Relaxed structures: Zn3STe2

Biaxial strain was applied to Zn3STe2 in the (010) plane. Positive strain is tensile. Indices refer to the conventional cell of the ordered crystal (Cm). On the cubic axes of the simpler crystal in which S and Te aren't told apart, (010) is of the type {110}. The atoms and the rest of the lattice relaxed, so that the only stress is the imposed one.

Zn3STe2 (Cm), -3% biaxial strain in the (010) plane, relaxed in PBE (GPAW):
{"group": "Cm", "cell": {"a": 7.035, "b": 12.864, "c": 7.035, "beta": 109.34}, "sites": [["S", "4b", 0.4588, 0.1651, 0.8706], ["Te", "2a", 0.4623, 0.5, 0.8699], ["Te", "2a", 0.4642, 0, 0.3755], ["Te", "4b", 0.4601, 0.3289, 0.3755], ["Zn", "2a", 0.0658, 0.5, 0.7693], ["Zn", "2a", 0.0793, 0, 0.2579], ["Zn", "4b", 0.0707, 0.3344, 0.2224], ["Zn", "4b", 0.0996, 0.1817, 0.7702]]}

Zn3STe2 (Cm), -1.5% biaxial strain in the (010) plane, relaxed in PBE (GPAW):
{"group": "Cm", "cell": {"a": 7.144, "b": 12.711, "c": 7.144, "beta": 109.34}, "sites": [["S", "4b", 0.4581, 0.1653, 0.8721], ["Te", "2a", 0.4608, 0.5, 0.8721], ["Te", "2a", 0.463, 0, 0.3764], ["Te", "4b", 0.4586, 0.3289, 0.3765], ["Zn", "2a", 0.0663, 0.5, 0.7677], ["Zn", "2a", 0.0816, 0, 0.2568], ["Zn", "4b", 0.0722, 0.3341, 0.2213], ["Zn", "4b", 0.1003, 0.1813, 0.7685]]}

Zn3STe2 (Cm), +1.5% biaxial strain in the (010) plane, relaxed in PBE (GPAW):
{"group": "Cm", "cell": {"a": 7.362, "b": 12.452, "c": 7.361, "beta": 109.34}, "sites": [["S", "4b", 0.0426, 0.3344, 0.1253], ["Te", "2a", 0.0391, 0.5, 0.6223], ["Te", "2a", 0.0415, 0, 0.1242], ["Te", "4b", 0.0437, 0.171, 0.6224], ["Zn", "2a", 0.4142, 0.5, 0.7451], ["Zn", "2a", 0.4332, 0, 0.2347], ["Zn", "4b", 0.3994, 0.3194, 0.2341], ["Zn", "4b", 0.4253, 0.1664, 0.7802]]}

Zn3STe2 (Cm), +3% biaxial strain in the (010) plane, relaxed in PBE (GPAW):
{"group": "Cm", "cell": {"a": 7.47, "b": 12.347, "c": 7.47, "beta": 109.34}, "sites": [["S", "4b", 0.0425, 0.3343, 0.1242], ["Te", "2a", 0.0399, 0.5, 0.6218], ["Te", "2a", 0.042, 0, 0.1227], ["Te", "4b", 0.0445, 0.1709, 0.6222], ["Zn", "2a", 0.4124, 0.5, 0.7459], ["Zn", "2a", 0.4332, 0, 0.2353], ["Zn", "4b", 0.4, 0.3197, 0.2352], ["Zn", "4b", 0.4243, 0.1665, 0.7806]]}

Zn3STe2 (Cm), +3% biaxial strain in the (010) plane, other dimensions held, relaxed in PBE (GPAW):
{"group": "Cm", "cell": {"a": 7.47, "b": 12.573, "c": 7.47, "beta": 109.34}, "sites": [["S", "4b", 0.042, 0.3344, 0.1244], ["Te", "2a", 0.0396, 0.5, 0.6228], ["Te", "2a", 0.0413, 0, 0.1232], ["Te", "4b", 0.0436, 0.1708, 0.6231], ["Zn", "2a", 0.4136, 0.5, 0.7453], ["Zn", "2a", 0.4331, 0, 0.2348], ["Zn", "4b", 0.4007, 0.3196, 0.2348], ["Zn", "4b", 0.425, 0.1664, 0.7796]]}
